Relaxed structures: UOs2

The amount of La in UOs2 was varied, by putting it in place of one U atom in cells of 36 and 12 atoms. In each cell the atoms and the lattice relaxed.

UOs2 (P63/mmc), relaxed in PBEsol (our DFT code):
{"group": "P6_3/mmc", "cell": {"a": 5.388, "c": 8.135}, "sites": [["Os", "2a", 0, 0, 0], ["Os", "6h", 0.1724, 0.3448, 0.75], ["U", "4f", "1/3", "2/3", 0.0897]]}

UOs2 (P63/mmc), relaxed in LDA (our DFT code):
{"group": "P6_3/mmc", "cell": {"a": 5.362, "c": 8.092}, "sites": [["Os", "2a", 0, 0, 0], ["Os", "6h", 0.1724, 0.3448, 0.75], ["U", "4f", "1/3", "2/3", 0.0897]]}

UOs2 (P63/mmc), relaxed in MS0 (VASP):
{"group": "P6_3/mmc", "cell": {"a": 5.359, "c": 8.105}, "sites": [["Os", "2a", 0, 0, 0], ["Os", "6h", 0.1723, 0.3445, 0.75], ["U", "4f", "1/3", "2/3", 0.0902]]}

UOs2 (P63/mmc), relaxed in HSE06 (our DFT code):
{"group": "P6_3/mmc", "cell": {"a": 5.533, "c": 7.807}, "sites": [["Os", "2a", 0, 0, 0], ["Os", "6h", 0.1725, 0.3451, 0.75], ["U", "4f", "1/3", "2/3", 0.0958]]}

La substituting for U in UOs2 (P63/mmc), 25% La, spin-polarized, relaxed in PBEsol (our DFT code):
12
Lattice="5.3768 0 0 -2.6884 4.6564 0 0 0 8.3409" pbc="T T T"
Os 0 0 0.002
U 0 3.104 0.64
Os 1.396 0.806 2.042
Os 3.981 0.806 2.042
Os 2.688 3.044 2.042
La 0 3.104 3.552
Os 0 0 4.169
U 2.688 1.552 4.955
Os 0 1.589 6.281
Os -1.313 3.862 6.281
Os 1.313 3.862 6.281
U 2.688 1.552 7.588

La substituting for U in UOs2 (P63/mmc), 25% La, spin-polarized, relaxed in LDA (our DFT code):
12
Lattice="5.3503 0 0 -2.6752 4.6335 0 0 0 8.2874" pbc="T T T"
Os 0 0 0.002
U 0 3.089 0.642
Os 1.389 0.802 2.03
Os 3.961 0.802 2.03
Os 2.675 3.029 2.03
La 0 3.089 3.524
Os 0 0 4.143
U 2.675 1.545 4.922
Os 0 1.581 6.24
Os -1.306 3.843 6.24
Os 1.306 3.843 6.24
U 2.675 1.545 7.539

La substituting for U in UOs2 (P63/mmc), 25% La, spin-polarized, relaxed in MS0 (VASP):
12
Lattice="5.3533 0 0 -2.6767 4.6361 0 0 0 8.3127" pbc="T T T"
Os 0 0 0.003
U 0 3.091 0.646
Os 1.39 0.803 2.028
Os 3.963 0.803 2.028
Os 2.677 3.031 2.028
La 0 3.091 3.541
Os 0 0 4.156
U 2.677 1.545 4.946
Os 0 1.581 6.264
Os -1.308 3.846 6.264
Os 1.308 3.846 6.264
U 2.677 1.545 7.554

La substituting for U in UOs2 (P63/mmc), 25% La, spin-polarized, relaxed in HSE06 (our DFT code) (doubtful):
12
Lattice="5.48 0 0 -2.74 4.7459 0 0 0 8.2378" pbc="T T T"
Os 0 0 0.012
U 0 3.164 0.497
Os 1.41 0.814 2.029
Os 4.07 0.814 2.029
Os 2.74 3.118 2.029
La 0 3.164 3.508
Os 0 0 4.116
U 2.74 1.582 4.79
Os 0 1.608 6.21
Os -1.347 3.942 6.21
Os 1.347 3.942 6.21
U 2.74 1.582 7.667
